Computed properties of LiCa2GaO4 (P4/mmm)

This crystal was built from LiCa2InO4 (P4/mmm; itself made from CaCuO2 by substitution) by replacing In by Ga.

PBE: plane-wave DFT (Quantum ESPRESSO), gave the structure
MACE-MPA-0: machine-learned potential, relaxed for itself

Computing times, on virtual CPUs of a shared server
Method | k-points | One run
PBE (Quantum ESPRESSO) | 8×8×5 | 1.7 min on 4 CPUs
MACE-MPA-0 | n/a | under 1 s on 1 CPU
One run is the wall time to compute the 8-atom cell from scratch, at fixed geometry with those k-points, plus any analysis of its bands, orbitals and charges, which differs between methods.

A machine-learned potential finds that this structure, once disturbed, distorts and gains at least 293 meV per atom. The density of states is a broadened average over interpolated bands, and can be 20% or more from the value at the Fermi level itself.

data_LiCa2GaO4
_symmetry_space_group_name_H-M 'P4/mmm'
_symmetry_Int_Tables_number 123
_cell_length_a 3.901
_cell_length_b 3.901
_cell_length_c 6.477
_cell_angle_alpha 90
_cell_angle_beta 90
_cell_angle_gamma 90
loop_
_atom_site_label
_atom_site_fract_x
_atom_site_fract_y
_atom_site_fract_z
Li1 0 0 0
O1 0 0.5 0
O2 0 0.5 0.5
Ca1 0.5 0.5 0.2174
Ga1 0 0 0.5

Formation energy (eV/atom): PBE gives −2.068, MACE-MPA-0 gives −2.257
Volume per atom (Å³): PBE gives 12.32, MACE-MPA-0 gives 12.40
Bulk modulus (GPa): MACE-MPA-0 gives 99
Density of states at E_F (states/eV per atom): PBE gives 0.19

It has no band gap in PBE, and the states at the Fermi level are mainly O p.

At 0 K, MACE-MPA-0 finds it unstable, with imaginary vibration at the zone centre (down to 152i cm⁻¹).